Relaxed structures: ZrTiC

In ZrTiC, every Ti atom was replaced by V or Ta. Each began in the structure of ZrTiC, and the atoms and the lattice relaxed within its symmetry.

ZrTiC (C2/m), relaxed in vdW-DF3-opt1 (Quantum ESPRESSO):
{"group": "C2/m", "cell": {"a": 10.299, "b": 3.195, "c": 5.519, "beta": 100.92}, "sites": [["C", "4i", 0.2441, 0, 0.7589], ["Ti", "4i", 0.1385, 0.5, 0.883], ["Zr", "4i", 0.1249, 0, 0.3659]]}

ZrTiC (C2/m), relaxed in r2SCAN+SOC (our DFT code):
{"group": "C2/m", "cell": {"a": 10.426, "b": 3.221, "c": 5.553, "beta": 101.22}, "sites": [["C", "4i", 0.2446, 0, 0.7586], ["Ti", "4i", 0.1405, 0.5, 0.882], ["Zr", "4i", 0.1263, 0, 0.3653]]}

ZrTiC (C2/m), relaxed in HSE06 (our DFT code):
{"group": "C2/m", "cell": {"a": 10.4, "b": 3.205, "c": 5.529, "beta": 101.19}, "sites": [["C", "4i", 0.2441, 0, 0.7595], ["Ti", "4i", 0.1412, 0.5, 0.8825], ["Zr", "4i", 0.1275, 0, 0.3656]]}

ZrVC (C2/m), relaxed in PBEsol (our DFT code):
{"group": "C2/m", "cell": {"a": 10.378, "b": 3.126, "c": 5.302, "beta": 108.34}, "sites": [["C", "4i", 0.244, 0, 0.7604], ["V", "4i", 0.1444, 0.5, 0.8569], ["Zr", "4i", 0.1162, 0, 0.3292]]}

ZrVC (C2/m), relaxed in vdW-DF3-opt1 (Quantum ESPRESSO):
{"group": "C2/m", "cell": {"a": 10.423, "b": 3.133, "c": 5.315, "beta": 108.85}, "sites": [["C", "4i", 0.2442, 0, 0.7607], ["V", "4i", 0.1437, 0.5, 0.8544], ["Zr", "4i", 0.1153, 0, 0.3271]]}

ZrVC (C2/m), relaxed in r2SCAN+SOC (our DFT code):
{"group": "C2/m", "cell": {"a": 10.606, "b": 3.15, "c": 5.336, "beta": 109.91}, "sites": [["C", "4i", 0.2453, 0, 0.7621], ["V", "4i", 0.1449, 0.5, 0.85], ["Zr", "4i", 0.116, 0, 0.3248]]}

ZrVC (C2/m), relaxed in HSE06 (our DFT code):
{"group": "C2/m", "cell": {"a": 10.585, "b": 3.127, "c": 5.297, "beta": 110.1}, "sites": [["C", "4i", 0.2451, 0, 0.7636], ["V", "4i", 0.1452, 0.5, 0.849], ["Zr", "4i", 0.1162, 0, 0.324]]}

ZrTaC (C2/m), relaxed in PBEsol (our DFT code):
{"group": "C2/m", "cell": {"a": 10.258, "b": 3.193, "c": 5.598, "beta": 99.21}, "sites": [["C", "4i", 0.2431, 0, 0.7591], ["Ta", "4i", 0.1327, 0.5, 0.8895], ["Zr", "4i", 0.1266, 0, 0.3742]]}

ZrTaC (C2/m), relaxed in r2SCAN+SOC (our DFT code):
{"group": "C2/m", "cell": {"a": 10.323, "b": 3.206, "c": 5.653, "beta": 98.41}, "sites": [["C", "4i", 0.2422, 0, 0.7603], ["Ta", "4i", 0.1329, 0.5, 0.893], ["Zr", "4i", 0.1268, 0, 0.3764]]}

ZrTaC (C2/m), relaxed in HSE06 (our DFT code):
{"group": "C2/m", "cell": {"a": 10.28, "b": 3.199, "c": 5.649, "beta": 98.1}, "sites": [["C", "4i", 0.2412, 0, 0.7592], ["Ta", "4i", 0.1331, 0.5, 0.8954], ["Zr", "4i", 0.1282, 0, 0.3773]]}

ZrVC (C2/m), held on the lattice of ZrTiC, relaxed in r2SCAN (our DFT code):
{"group": "C2/m", "cell": {"a": 10.424, "b": 3.221, "c": 5.554, "beta": 101.19}, "sites": [["C", "4i", 0.242, 0, 0.762], ["V", "4i", 0.1514, 0.5, 0.8858], ["Zr", "4i", 0.1236, 0, 0.3582]]}

ZrVC (C2/m), held on the lattice of ZrTiC, relaxed in PBEsol (our DFT code):
{"group": "C2/m", "cell": {"a": 10.315, "b": 3.188, "c": 5.503, "beta": 100.98}, "sites": [["C", "4i", 0.2416, 0, 0.7617], ["V", "4i", 0.1498, 0.5, 0.8868], ["Zr", "4i", 0.1234, 0, 0.3585]]}

ZrVC (C2/m), held on the lattice of ZrTiC, relaxed in r2SCAN+SOC (our DFT code):
{"group": "C2/m", "cell": {"a": 10.426, "b": 3.221, "c": 5.553, "beta": 101.22}, "sites": [["C", "4i", 0.2421, 0, 0.7621], ["V", "4i", 0.1514, 0.5, 0.8857], ["Zr", "4i", 0.1236, 0, 0.3581]]}

ZrVC (C2/m), held on the lattice of ZrTiC, relaxed in HSE06 (our DFT code):
{"group": "C2/m", "cell": {"a": 10.401, "b": 3.205, "c": 5.529, "beta": 101.22}, "sites": [["C", "4i", 0.2417, 0, 0.7586], ["V", "4i", 0.156, 0.5, 0.8871], ["Zr", "4i", 0.1245, 0, 0.3573]]}
